Relaxed structures: GaPSe4

Films of GaPSe4 with (100) faces were cut to different thicknesses. Each has the bulk's composition, and bare surfaces. The in-plane lattice was held at the bulk's, and all atoms relaxed.

GaPSe4 (I-4), relaxed in PBE (VASP):
{"group": "I-4", "cell": {"a": 5.972, "c": 9.387}, "sites": [["Ga", "2d", 0, 0.5, 0.75], ["P", "2a", 0, 0, 0], ["Se", "8g", 0.2214, 0.2313, 0.1243]]}

The (100) surface of GaPSe4 (I-4), 6.0 Å film, relaxed in PBE (VASP):
12
Lattice="9.3878 0 0 0 5.9718 0 0 0 18.7493" pbc="T T F"
Se 5.845 4.301 6.467
Se 3.468 1.569 6.553
P 4.704 3.096 7.736
Ga 2.747 0.266 8.436
Se 5.743 1.551 9.079
Se 3.31 4.104 9.302
Se 8.004 4.854 9.448
Se 1.049 1.435 9.67
Ga 7.44 2.72 10.314
P 0.01 5.861 11.014
Se 8.162 1.417 12.196
Se 1.151 4.657 12.282

The (100) surface of GaPSe4 (I-4), 9.0 Å film, relaxed in PBE (VASP):
18
Lattice="9.3878 0 0 0 5.9718 0 0 0 21.7383" pbc="T T F"
Se 3.518 1.649 6.499
Se 5.992 4.359 6.558
P 4.725 3.16 7.704
Ga 3.045 0.452 8.529
Se 5.636 1.619 9.149
Se 3.256 4.158 9.183
Se 8.071 4.68 9.48
Se 1.099 1.476 9.621
P 9.312 0 10.869
Ga 6.843 2.986 10.869
Se 1.099 4.496 12.117
Se 8.071 1.291 12.258
Se 3.256 1.814 12.556
Se 5.636 4.353 12.59
Ga 3.045 5.52 13.21
P 4.725 2.812 14.034
Se 5.992 1.612 15.181
Se 3.518 4.323 15.239

The (100) surface of GaPSe4 (I-4), 12.0 Å film, relaxed in PBE (VASP):
24
Lattice="9.3878 0 0 0 5.9718 0 0 0 24.7274" pbc="T T F"
Se 3.523 1.632 6.52
Se 5.961 4.352 6.527
P 4.737 3.148 7.713
Ga 3.014 0.413 8.524
Se 5.677 1.617 9.144
Se 3.311 4.149 9.233
Se 8.186 4.634 9.444
Se 1.105 1.471 9.625
Ga 6.936 2.959 10.816
P 9.342 5.942 10.872
Se 8.084 1.266 12.205
Se 1.144 4.59 12.197
Se 3.39 1.72 12.523
Se 5.838 4.367 12.53
Ga 2.242 0.027 13.912
P 4.648 3.016 13.855
Se 5.799 1.515 15.102
Se 3.492 4.323 15.283
Se 8.005 4.808 15.495
Se 0.983 1.369 15.583
Ga 7.708 2.573 16.203
P 0.043 5.809 17.014
Se 8.217 1.354 18.207
Se 1.267 4.605 18.201
